Relaxed structures: FeCo2Ge

One point defect at a time was put into FeCo2Ge: Fe vacancy; Fe-on-Co antisite. The perfect cell has 32 atoms. Its lattice was held, and the atoms relaxed.

A neutral Fe vacancy in FeCo2Ge (Fm-3m), 32-atom cell, spin-polarized, relaxed in PBEsol (VASP):
{"group": "Fm-3m", "cell": {"a": 11.296}, "sites": [["Co", "32f", 0.1243, 0.1243, 0.3757], ["Co", "32f", 0.1267, 0.1267, 0.1267], ["Fe", "4b", 0, 0, 0.5], ["Fe", "24d", 0, 0.25, 0.25], ["Ge", "8c", 0.25, 0.25, 0.25], ["Ge", "24e", 0, 0, 0.2445]]}

A neutral Fe-on-Co antisite in FeCo2Ge (Fm-3m), 32-atom cell, spin-polarized, relaxed in PBEsol (VASP):
{"group": "F-43m", "cell": {"a": 11.296}, "sites": [["Co", "4b", 0, 0, 0.5], ["Co", "4c", 0.25, 0.25, 0.25], ["Co", "4d", 0.25, 0.25, 0.75], ["Co", "24f", 0, 0, 0.2512], ["Co", "24g", 0.0001, 0.25, 0.75], ["Fe", "4a", 0, 0, 0], ["Fe", "16e", 0.1241, 0.1241, 0.1241], ["Fe", "16e", 0.125, 0.125, 0.625], ["Ge", "16e", 0.1248, 0.1248, 0.8752], ["Ge", "16e", 0.1255, 0.1255, 0.3745]]}
